Relaxed structures: MgAg

In MgAg, a fraction x of the Mg atoms was replaced by Cd. Every composition used one cell of 6 atoms with 3 of these sites, and the atoms and the lattice relaxed.

MgAg (R-3m), relaxed in PBE (VASP):
{"group": "R-3m", "cell": {"a": 4.71, "c": 5.778}, "sites": [["Ag", "3a", 0, 0, 0], ["Mg", "3b", 0, 0, 0.5]]}

CdAg (R-3m), relaxed in PBE (VASP):
{"group": "R-3m", "cell": {"a": 4.78, "c": 5.895}, "sites": [["Ag", "3a", 0, 0, 0], ["Cd", "3b", 0, 0, 0.5]]}
